Crystal record: Zn2Sn2SSeTe2 (R3m)

Zn2Sn2SSeTe2 was derived from Pb4SSeTe2 (R-3m; itself made from Pb2STe by substitution) by making a 2 + 2 superlattice of Pb and Sn (0001) planes, then replacing Pb by Zn.

Structure relaxed by PBEsol in the program VASP.

Computing times, on virtual CPUs of a shared AMD EPYC server
Method | k-points | One run
PBEsol (VASP) | 11×11×11 | 3.8 min on 8 CPUs
One run is the wall time to compute the 8-atom cell from scratch, at fixed geometry with those k-points, plus any analysis of its bands, orbitals and charges, which differs between methods.

A machine-learned potential finds that this structure, once disturbed, distorts and gains at least 132 meV per atom. The formation energy's elemental references include the S8 molecule. The density of states is a broadened average over interpolated bands, and can be 20% or more from the value at the Fermi level itself.

The crystal is trigonal (R3m). Its primitive cell in POSCAR format:
Zn2Sn2SSeTe2
1.0
4.0531 0 0
-2.0266 3.5101 0
-2.0266 1.17 13.2752
S Se Te Sn Zn
1 1 2 2 2
Direct
0.5092 0.4908 0.5277
0.99 0.01 0.9699
0.2484 0.7516 0.7451
0.7516 0.2484 0.2549
0.3681 0.6319 0.1042
0.1357 0.8643 0.407
0.8752 0.1248 0.6256
0.6218 0.3782 0.8655

Property | PBEsol
Formation energy (eV/atom) | −0.300
Volume per atom (Å³) | 23.61
Density of states at E_F (states/eV per atom) | 0.12

It has no band gap in PBEsol. The machine-learned potential PET-OMat-S has no result, as it relaxes the crystal to another structure.